Relaxed structures: ScHf3Pt12

One point defect at a time was put into ScHf3Pt12: Hf-on-Pt antisite (site 1 of 5); Pt vacancy (site 2 of 5). The perfect cell has 32 atoms. Its lattice was held, and the atoms relaxed.

ScHf3Pt12 (P4/mmm), relaxed in r2SCAN (VASP):
{"group": "P4/mmm", "cell": {"a": 3.999, "c": 15.992}, "sites": [["Hf", "1b", 0, 0, 0.5], ["Hf", "2g", 0, 0, 0.2472], ["Pt", "1c", 0.5, 0.5, 0], ["Pt", "1d", 0.5, 0.5, 0.5], ["Pt", "2h", 0.5, 0.5, 0.2507], ["Pt", "4i", 0, 0.5, 0.1259], ["Pt", "4i", 0, 0.5, 0.3752], ["Sc", "1a", 0, 0, 0]]}

ScHf3Pt12 (P4/mmm), relaxed in PBEsol (VASP):
{"group": "P4/mmm", "cell": {"a": 3.974, "c": 15.89}, "sites": [["Hf", "1b", 0, 0, 0.5], ["Hf", "2g", 0, 0, 0.2472], ["Pt", "1c", 0.5, 0.5, 0], ["Pt", "1d", 0.5, 0.5, 0.5], ["Pt", "2h", 0.5, 0.5, 0.2504], ["Pt", "4i", 0, 0.5, 0.1254], ["Pt", "4i", 0, 0.5, 0.375], ["Sc", "1a", 0, 0, 0]]}

A neutral Hf-on-Pt antisite (site 1 of 5) in ScHf3Pt12 (P4/mmm), 32-atom cell, relaxed in r2SCAN (VASP):
{"group": "I4/mmm", "cell": {"a": 5.655, "c": 31.984}, "sites": [["Hf", "2a", 0, 0, 0], ["Hf", "4d", 0, 0.5, 0.25], ["Hf", "8g", 0, 0.5, 0.1241], ["Pt", "2b", 0, 0, 0.5], ["Pt", "4e", 0, 0, 0.125], ["Pt", "4e", 0, 0, 0.2502], ["Pt", "4e", 0, 0, 0.3732], ["Pt", "16m", 0.2472, 0.2472, 0.438], ["Pt", "16m", 0.2492, 0.2492, 0.1876], ["Sc", "4c", 0, 0.5, 0]]}

A neutral Hf-on-Pt antisite (site 1 of 5) in ScHf3Pt12 (P4/mmm), 32-atom cell, relaxed in PBEsol (VASP):
{"group": "I4/mmm", "cell": {"a": 5.619, "c": 31.779}, "sites": [["Hf", "2a", 0, 0, 0], ["Hf", "4d", 0, 0.5, 0.25], ["Hf", "8g", 0, 0.5, 0.1242], ["Pt", "2b", 0, 0, 0.5], ["Pt", "4e", 0, 0, 0.125], ["Pt", "4e", 0, 0, 0.2502], ["Pt", "4e", 0, 0, 0.3732], ["Pt", "16m", 0.2471, 0.2471, 0.4378], ["Pt", "16m", 0.2492, 0.2492, 0.1876], ["Sc", "4c", 0, 0.5, 0]]}

A neutral Pt vacancy (site 2 of 5) in ScHf3Pt12 (P4/mmm), 32-atom cell, relaxed in r2SCAN (VASP):
{"group": "I4/mmm", "cell": {"a": 5.655, "c": 31.984}, "sites": [["Hf", "4c", 0, 0.5, 0], ["Hf", "8g", 0, 0.5, 0.1256], ["Pt", "2a", 0, 0, 0], ["Pt", "4e", 0, 0, 0.1247], ["Pt", "4e", 0, 0, 0.2499], ["Pt", "4e", 0, 0, 0.3769], ["Pt", "16m", 0.2483, 0.2483, 0.439], ["Pt", "16m", 0.2495, 0.2495, 0.3134], ["Sc", "4d", 0, 0.5, 0.25]]}

A neutral Pt vacancy (site 2 of 5) in ScHf3Pt12 (P4/mmm), 32-atom cell, relaxed in PBEsol (VASP):
{"group": "I4/mmm", "cell": {"a": 5.619, "c": 31.779}, "sites": [["Hf", "4c", 0, 0.5, 0], ["Hf", "8g", 0, 0.5, 0.1256], ["Pt", "2a", 0, 0, 0], ["Pt", "4e", 0, 0, 0.1249], ["Pt", "4e", 0, 0, 0.2499], ["Pt", "4e", 0, 0, 0.3767], ["Pt", "16m", 0.2484, 0.2484, 0.4388], ["Pt", "16m", 0.2495, 0.2495, 0.3132], ["Sc", "4d", 0, 0.5, 0.25]]}
